Relaxed structures: MnCoO4

In MnCoO4, one Mn atom in 4 was replaced by Cr or Fe. All runs used one cell of 24 atoms, in which the atoms and the lattice relaxed.

MnCoO4 (Imma), spin-polarized, relaxed in r2SCAN:
{"group": "Imma", "cell": {"a": 5.575, "b": 5.715, "c": 7.871}, "sites": [["Co", "4c", 0.25, 0.25, 0.25], ["Mn", "4a", 0, 0, 0], ["O", "8h", 0, 0.0324, 0.2387], ["O", "8i", 0.2237, 0.25, 0.0142]]}

MnCoO4 (Imma), spin-polarized, relaxed in PBEsol:
{"group": "Imma", "cell": {"a": 5.587, "b": 5.661, "c": 7.83}, "sites": [["Co", "4c", 0.25, 0.25, 0.25], ["Mn", "4a", 0, 0, 0], ["O", "8h", 0, 0.0341, 0.2399], ["O", "8i", 0.2241, 0.25, 0.0117]]}

Cr substituting for Mn in MnCoO4 (Imma), 1 in 4, spin-polarized, relaxed in r2SCAN:
{"group": "P2/m", "cell": {"a": 5.707, "b": 5.587, "c": 7.908, "beta": 90.15}, "sites": [["Co", "4o", 0.2495, 0.2496, 0.7481], ["Cr", "1d", 0.5, 0, 0], ["Mn", "1a", 0, 0, 0], ["Mn", "1f", 0, 0.5, 0.5], ["Mn", "1h", 0.5, 0.5, 0.5], ["O", "2m", 0.0256, 0, 0.7635], ["O", "2m", 0.4608, 0, 0.7551], ["O", "2n", 0.0356, 0.5, 0.739], ["O", "2n", 0.4726, 0.5, 0.7359], ["O", "4o", 0.2485, 0.2761, 0.5139], ["O", "4o", 0.2517, 0.2236, 0.9825]]}

Cr substituting for Mn in MnCoO4 (Imma), 1 in 4, spin-polarized, relaxed in PBEsol:
{"group": "P2/m", "cell": {"a": 5.634, "b": 5.609, "c": 7.804, "beta": 90.34}, "sites": [["Co", "4o", 0.251, 0.2517, 0.7497], ["Cr", "1d", 0.5, 0, 0], ["Mn", "1a", 0, 0, 0], ["Mn", "1f", 0, 0.5, 0.5], ["Mn", "1h", 0.5, 0.5, 0.5], ["O", "2m", 0.0352, 0, 0.7608], ["O", "2m", 0.468, 0, 0.7644], ["O", "2n", 0.034, 0.5, 0.7402], ["O", "2n", 0.4673, 0.5, 0.7403], ["O", "4o", 0.2498, 0.2759, 0.5109], ["O", "4o", 0.2528, 0.2217, 0.9917]]}

Fe substituting for Mn in MnCoO4 (Imma), 1 in 4, spin-polarized, relaxed in r2SCAN:
{"group": "P2/m", "cell": {"a": 5.657, "b": 5.599, "c": 7.846, "beta": 90.04}, "sites": [["Co", "4o", 0.2522, 0.2514, 0.2497], ["Fe", "1d", 0.5, 0, 0], ["Mn", "1a", 0, 0, 0], ["Mn", "1f", 0, 0.5, 0.5], ["Mn", "1h", 0.5, 0.5, 0.5], ["O", "2m", 0.0392, 0, 0.2391], ["O", "2m", 0.4764, 0, 0.2325], ["O", "2n", 0.0301, 0.5, 0.2608], ["O", "2n", 0.4653, 0.5, 0.259], ["O", "4o", 0.2512, 0.2753, 0.4864], ["O", "4o", 0.2538, 0.2225, 0.0104]]}

Fe substituting for Mn in MnCoO4 (Imma), 1 in 4, spin-polarized, relaxed in PBEsol:
{"group": "P2/m", "cell": {"a": 5.621, "b": 5.596, "c": 7.831, "beta": 90.23}, "sites": [["Co", "4o", 0.2515, 0.2511, 0.7508], ["Fe", "1d", 0.5, 0, 0], ["Mn", "1a", 0, 0, 0], ["Mn", "1f", 0, 0.5, 0.5], ["Mn", "1h", 0.5, 0.5, 0.5], ["O", "2m", 0.0347, 0, 0.7609], ["O", "2m", 0.4688, 0, 0.7651], ["O", "2n", 0.034, 0.5, 0.7404], ["O", "2n", 0.4684, 0.5, 0.7402], ["O", "4o", 0.2502, 0.2752, 0.5124], ["O", "4o", 0.2541, 0.2225, 0.99]]}
